Sr3Al3Ge2TaO14 (P321)

This crystal was derived from Sr3Ga3Ge2TaO14 (P321) by replacing Ga by Al.

How was it computed?
HSE06: hybrid DFT (our DFT code), gave the structure
r2SCAN: meta-GGA DFT (our DFT code), relaxed for itself
SevenNet-0+D3(BJ): machine-learned potential, relaxed for itself
r2SCAN-L: meta-GGA DFT (VASP), at the HSE06 geometry

Computing times, on virtual CPUs of a shared AMD EPYC server
Method | k-points | One run
HSE06 (our DFT code) | 3×3×4 | 74 s on 2 CPUs
r2SCAN (our DFT code) | 3×3×4 | 66 s on 1 CPU
r2SCAN-L (VASP) | 3×3×4 | not given
SCAN (VASP) | 3×3×4 | not given
DD-RSH-CAM (VASP) | 2×2×2 | not given
HSE06+BSE (VASP) | 3×3×4 | not given
SevenNet-0+D3(BJ) | n/a | under 1 s on 1 CPU
One run is the wall time to compute the 23-atom cell from scratch, at fixed geometry with those k-points, plus any analysis of its bands, orbitals and charges, which differs between methods. One run of DD-RSH-CAM (VASP) leaves out the run for its permittivity. The time of a method with +BSE in its name includes its semilocal bands and screening, but not the run whose gap it borrows.

r2SCAN-L is an orbital-free form of r2SCAN, which takes the density's Laplacian in place of the kinetic energy density. r2SCAN-L typically makes a semiconductor's gap 0.8 eV too narrow.

What does the calculation predict?
Band gap (eV): HSE06 gives 5.91, r2SCAN gives 4.83, r2SCAN-L gives 4.43
Formation energy (eV/atom): HSE06 gives −2.839, r2SCAN gives −2.991, SevenNet-0+D3(BJ) gives −2.855
Volume per atom (Å³): HSE06 gives 13.19, r2SCAN gives 13.16, SevenNet-0+D3(BJ) gives 13.28
Bulk modulus (GPa): SevenNet-0+D3(BJ) gives 96
Harmonic-mean electron mass (m_e): HSE06 gives 0.458, r2SCAN gives 0.477, r2SCAN-L gives 0.485
Shear modulus (GPa): SevenNet-0+D3(BJ) gives 46
Debye temperature from elasticity (K): SevenNet-0+D3(BJ) gives 430

In HSE06 the gap is nearly direct. The hybrid DD-RSH-CAM in the program VASP disagrees on the band gap, giving 8.02 eV. Excitons were added by the Bethe-Salpeter equation (HSE06+BSE, in VASP), on PBEsol bands moved rigidly to the gap of HSE06. In tests, such excitons' binding energies lay up to 35% above those of published calculations. The ions are held still. In a polar crystal their screening weakens the real binding, at times severalfold if it is well under 1 eV. The equation's k-mesh and limited bands can put its refractive index 5% off, or 10% near the absorption edge. HSE06's gap is often 1 to 3 eV too narrow in a wide-gap crystal, and about 1 eV in a thin film, which puts the excitons too low by as much, and an index up to 15% too high. In HSE06+BSE, the lowest direct exciton's binding energy is 1.12 eV, the lowest bright exciton's energy is 4.84 eV and the mean refractive index at 589 nm is 1.88. The binding energy counts from the smallest direct gap, and that exciton is bright.

What is known of its stability?
At 0 K, PBEsol in our DFT code finds no imaginary vibration at the zone centre.

Where are the atoms?
Trigonal, P321 (No. 150), with a = 8.334 Å, c = 5.043 Å
O 2d (2/3, 1/3, 0.186), 6g (0.2189, 0.0983, 0.238), 6g (0.3042, 0.4609, 0.332)
Al 3f (0, 0.7483, 1/2)
Ge 2d (1/3, 2/3, 0.475)
Sr 3e (0, 0.4224, 0)
Ta 1a (0, 0, 0)

Sr has 8 O at 2.53 to 2.92 Å; Ta has 6 O at 1.98 to 1.99 Å; Al has 4 O at 1.76 to 1.78 Å.